Relaxed structures: PtSSe

The S and Se atoms of PtSSe were arranged in different patterns on the sites that they share. All patterns used one cell of 12 atoms with 8 of these sites, and the atoms and the lattice relaxed.

PtSSe (Cm), P3m1 order, relaxed in PBE+D3(BJ):
{"group": "Cm", "cell": {"a": 6.371, "b": 3.679, "c": 4.713, "beta": 90.02}, "sites": [["Pt", "2a", 0.3333, 0, 0.9907], ["S", "2a", 0.1666, 0.5, 0.7404], ["Se", "2a", 0.0001, 0, 0.2689]]}

PtSSe (Cm), Cm order, relaxed in PBE+D3(BJ):
{"group": "Cm", "cell": {"a": 9.589, "b": 7.343, "c": 7.96, "beta": 126.94}, "sites": [["Pt", "2a", 0.1723, 0, 0.8297], ["Pt", "2a", 0.1728, 0.5, 0.8287], ["Pt", "4b", 0.4247, 0.25, 0.3374], ["S", "2a", 0.3868, 0.5, 0.5002], ["S", "2a", 0.4579, 0, 0.1682], ["S", "4b", 0.2152, 0.2511, 0.6658], ["Se", "2a", 0.3648, 0, 0.502], ["Se", "2a", 0.4789, 0.5, 0.166], ["Se", "4b", 0.1212, 0.2519, 0.9994]]}

PtSSe (C2), relaxed in PBE+D3(BJ):
{"group": "C2", "cell": {"a": 9.599, "b": 7.342, "c": 7.965, "beta": 126.99}, "sites": [["Pt", "2a", 0, 0.1779, 0], ["Pt", "2a", 0, 0.6666, 0], ["Pt", "4c", 0.247, 0.4207, 0.4962], ["S", "4c", 0.0432, 0.4204, 0.8335], ["S", "4c", 0.2145, 0.1706, 0.6659], ["Se", "4c", 0.0506, 0.9235, 0.8333], ["Se", "4c", 0.1929, 0.6704, 0.6678]]}

PtSSe (P1), relaxed in PBE+D3(BJ):
12
Lattice="-1.8409 3.1732 4.7925 1.8309 -3.1844 4.7962 7.3474 0.0022 -0.0078" pbc="T T T"
Se 3.676 0.009 3.549
S 7.332 -0.005 3.695
Pt 1.811 -1.099 4.837
Pt 5.526 -1.076 4.847
Pt -0.028 2.125 4.82
Pt 3.694 2.154 4.838
S 3.672 -2.131 5.968
S 7.34 -2.129 6.052
Se 1.833 1.063 6.112
Se 5.506 1.06 6.193
Se 3.673 -0.015 8.274
S 7.326 -0.019 8.415
